Relaxed structures: CrPd5Te

In CrPd5Te, one Te atom in 4 was replaced by P, S or I. All runs used one cell of 28 atoms, in which the atoms and the lattice relaxed.

P substituting for Te in CrPd5Te (P4/mmm), 1 in 4, spin-polarized, not the ground state, relaxed in r2SCAN:
{"group": "I4/mmm", "cell": {"a": 7.982, "c": 14.402}, "sites": [["Cr", "8f", 0.25, 0.25, 0.25], ["P", "2a", 0, 0, 0], ["Pd", "4d", 0, 0.5, 0.25], ["Pd", "4e", 0, 0, 0.2471], ["Pd", "16n", 0, 0.2409, 0.1089], ["Pd", "16n", 0, 0.2509, 0.3802], ["Te", "2b", 0, 0, 0.5], ["Te", "4c", 0, 0.5, 0]]}

P substituting for Te in CrPd5Te (P4/mmm), 1 in 4, spin-polarized, not the ground state, relaxed in PBEsol:
{"group": "I4/mmm", "cell": {"a": 7.899, "c": 14.27}, "sites": [["Cr", "8f", 0.25, 0.25, 0.25], ["P", "2a", 0, 0, 0], ["Pd", "4d", 0, 0.5, 0.25], ["Pd", "4e", 0, 0, 0.2468], ["Pd", "16n", 0, 0.2417, 0.1103], ["Pd", "16n", 0, 0.2505, 0.3787], ["Te", "2b", 0, 0, 0.5], ["Te", "4c", 0, 0.5, 0]]}

S substituting for Te in CrPd5Te (P4/mmm), 1 in 4, spin-polarized, not the ground state, relaxed in r2SCAN:
{"group": "I4/mmm", "cell": {"a": 7.963, "c": 14.547}, "sites": [["Cr", "8f", 0.25, 0.25, 0.25], ["Pd", "4d", 0, 0.5, 0.25], ["Pd", "4e", 0, 0, 0.2487], ["Pd", "16n", 0, 0.244, 0.1137], ["Pd", "16n", 0, 0.2508, 0.3804], ["S", "2a", 0, 0, 0], ["Te", "2b", 0, 0, 0.5], ["Te", "4c", 0, 0.5, 0]]}

S substituting for Te in CrPd5Te (P4/mmm), 1 in 4, spin-polarized, not the ground state, relaxed in PBEsol:
{"group": "I4/mmm", "cell": {"a": 7.875, "c": 14.427}, "sites": [["Cr", "8f", 0.25, 0.25, 0.25], ["Pd", "4d", 0, 0.5, 0.25], ["Pd", "4e", 0, 0, 0.2483], ["Pd", "16n", 0, 0.2442, 0.1149], ["Pd", "16n", 0, 0.2505, 0.3789], ["S", "2a", 0, 0, 0], ["Te", "2b", 0, 0, 0.5], ["Te", "4c", 0, 0.5, 0]]}

I substituting for Te in CrPd5Te (P4/mmm), 1 in 4, spin-polarized, not the ground state, relaxed in r2SCAN:
{"group": "I4/mmm", "cell": {"a": 7.964, "c": 14.995}, "sites": [["Cr", "8f", 0.25, 0.25, 0.25], ["I", "2a", 0, 0, 0], ["Pd", "4d", 0, 0.5, 0.25], ["Pd", "4e", 0, 0, 0.2515], ["Pd", "16n", 0, 0.2498, 0.3805], ["Pd", "16n", 0, 0.252, 0.1234], ["Te", "2b", 0, 0, 0.5], ["Te", "4c", 0, 0.5, 0]]}

I substituting for Te in CrPd5Te (P4/mmm), 1 in 4, spin-polarized, not the ground state, relaxed in PBEsol:
{"group": "I4/mmm", "cell": {"a": 7.844, "c": 14.983}, "sites": [["Cr", "8f", 0.25, 0.25, 0.25], ["I", "2a", 0, 0, 0], ["Pd", "4d", 0, 0.5, 0.25], ["Pd", "4e", 0, 0, 0.2518], ["Pd", "16n", 0, 0.2501, 0.3788], ["Pd", "16n", 0, 0.2511, 0.1254], ["Te", "2b", 0, 0, 0.5], ["Te", "4c", 0, 0.5, 0]]}
